Pt2CoNiCu2Al4 (Cm)

Pt2CoNiCu2Al4 was built from PtNiCuAl2 (P3m1; itself made from Pt2Al3 by substitution) by replacing 50% of the Ni by Co in an ordered pattern.

How was it computed?
The geometry is from r2SCAN (our DFT code, 500 eV cutoff) under symmetry constraints. Values from the hybrid HSE06 (our DFT code) and PBEsol (our DFT code) follow a separate relaxation.

Computing times, on virtual CPUs of a shared AMD EPYC server
Method | k-points | One run
r2SCAN (our DFT code) | 8×8×8 | 4.8 min on 1 CPU
PBEsol (our DFT code) | 8×8×8 | 3.1 min on 1 CPU
OFR2 (VASP) | 8×8×8 | not given
r2SCAN+rVV10 (our DFT code) | 8×8×8 | 1.8 min on 2 CPUs
HSE06 (our DFT code) | 8×8×8 | 5 min on 16 CPUs
HISS+SOC (our DFT code) | 8×8×8 | 43 min on 16 CPUs
One run is the wall time to compute the 10-atom cell from scratch, at fixed geometry with those k-points, plus any analysis of its bands, orbitals and charges, which differs between methods.

The properties listed below are for a state with no moment on Co or Ni. HSE06 tends to make a metal's bands too wide and its moments too large, so a GGA is often nearer to measurement. The density of states is a broadened average over interpolated bands, and can be 20% or more from the value at the Fermi level itself.

Where are the atoms?
The crystal is monoclinic (Cm). Its primitive cell in POSCAR format:
Pt2CoNiCu2Al4
1.0
-2.0282 -3.5129 0
4.0578 -0.0009 5.0163
-4.0582 0.0011 5.0166
Al Co Ni Cu Pt
4 1 1 2 2
Direct
0.3382 0.1719 0.4955
0.3288 0.6623 0.0047
0.6667 0.3497 0.0164
0.6662 0.8466 0.5142
0.6677 0.5943 0.259
0.6661 0.0895 0.7573
0.0007 0.9746 0.9733
0.9994 0.4726 0.4737
0.3328 0.9192 0.2535
0.3334 0.4193 0.7525

What does the calculation predict?
Property | r2SCAN | HSE06 | PBEsol
Formation energy (eV/atom) | −0.472 | −0.445 | −0.458
Volume per atom (Å³) | 14.30 | 14.38 | 14.21
Bulk modulus (GPa) | n/a | n/a | 157
Density of states within 0.4 eV of E_F (states/eV per atom) | 0.54 | 0.40 | 0.56
Shear modulus (GPa) | n/a | n/a | 52

It has no band gap in r2SCAN. It has none in HSE06 or HISS+SOC either. The force field EAM disagrees on the bulk modulus, giving 111 GPa.

What is known of its stability?
At 0 K, r2SCAN finds no imaginary vibration at the zone centre.